Magnetic moments of FeCr2O5 (Amm2)

The starting structure is that of FeTi2O5 (Cmcm), with Ti replaced by Cr.

VASP relaxed the atoms and the lattice in PBE+U, with PBE PAW potentials (O, Cr_pv, Fe_pv), a 520 eV cutoff, Gaussian smearing of 0.05 eV, U = 3.7 eV on Cr d, U = 5.3 eV on Fe d and 7×7×2 k-points along the computed cell's own vectors. r2SCAN was run once at that geometry, with no U, from the same starting spins. Its potential for Cr has the 3p shell in the core. The spins are collinear and spin–orbit coupling is left out, so no moment has an orbital part. An atom's moment is the part within a sphere round it, so the atoms' moments needn't add up to the cell's. In a test, such moments on V to Ni lay typically 0.2 to 0.4 μB from measured ordered moments. In a test, a search of spin orders like the one below ended with antiparallel spins for three in four known antiferromagnets, and with parallel ones for seven in eight ferromagnets.

Computing times, on virtual CPUs of a shared server
Method | k-points | Work | Runs | Total CPU time
PBE+U (VASP) | 7×7×2 | 1 cell of 16 atoms, relaxed | 9 | 3.2 h
r2SCAN (VASP) | 7×7×2 | 1 cell of 16 atoms, fixed geometry | 1 | 42 min
A total includes any relaxation, mostly from another method's geometry, and further runs for band edges, spin states, other properties or references, whose cells and meshes can differ.

The relaxed crystal lies within 0.1 Å of the higher symmetry Cmcm. In a test of crystals so near a higher symmetry, about one in twenty had stopped over 1 meV per atom short of its minimum. In a metal, r2SCAN tends to overstate moments. The PBE+U formation energy is against the pure elements, each relaxed by the same method but with no U on Cr or Fe. It includes the fitted corrections of Wang et al. (2021) that the Materials Project uses: −0.687 eV for each O, −1.999 eV for each Cr and −2.256 eV for each Fe. In a test on known compounds, such values lay typically 0.05 eV per atom from measured enthalpies, and over 0.18 in one case of ten. It doesn't show whether the crystal is stable against other compounds.

The crystal is orthorhombic (Amm2). Its 16-atom cell in POSCAR format:
FeCr2O5
1.0
1.8885 -4.9131 0
1.8885 4.9131 0
0 0 9.8845
O Cr Fe
10 4 2
Direct
0.3088 0.6912 0.9352
0.6915 0.3085 0.0668
0.6915 0.3085 0.4332
0.3088 0.6912 0.5648
0.0478 0.9522 0.8861
0.9523 0.0477 0.1147
0.7703 0.2297 0.75
0.2311 0.7689 0.25
0.9523 0.0477 0.3853
0.0478 0.9522 0.6139
0.1368 0.8632 0.4412
0.8626 0.1374 0.5598
0.8626 0.1374 0.9402
0.1368 0.8632 0.0588
0.8066 0.1934 0.25
0.1925 0.8075 0.75

Spin moments in μB, in the same order of atoms:
PBE+U: −0.15 −0.03 −0.03 −0.15 −0.20 −0.07 −0.19 0.13 −0.07 −0.20 2.69 2.68 2.68 2.69 4.32 −4.28
r2SCAN: −0.13 0.02 0.02 −0.13 −0.15 −0.01 −0.21 0.22 −0.01 −0.15 2.59 2.54 2.54 2.59 4.13 −4.07

Property | Method and value
Net spin moment of the 16-atom cell | PBE+U gives 10.00 μB, r2SCAN gives 10.00 μB
Formation energy | PBE+U gives −1.979 eV/atom
Volume | PBE+U gives 11.46 Å³ per atom

In PBE+U the state given has antiparallel spins that don't cancel, and no gap or one of under 0.1 eV. Its spins started with sizes of 4 μB on Cr and 5 μB on Fe. The crystal was first relaxed from a start with parallel spins, and two other patterns of signs were then tried at that geometry. The lower lay 9 meV per atom of Cr or Fe below the first state, so it was relaxed in its turn and is the one given. The first had parallel spins, with a net moment of 20.00 μB for this cell. So small a difference leaves the true order open. The relaxation kept the symmetry of the atoms and their starting spins. Any distortions of under 0.02 Å were then averaged out. The crystal started in the space group Cmcm and ended in Amm2. That change may belong to this one state at 0 K, and need not be seen in a sample.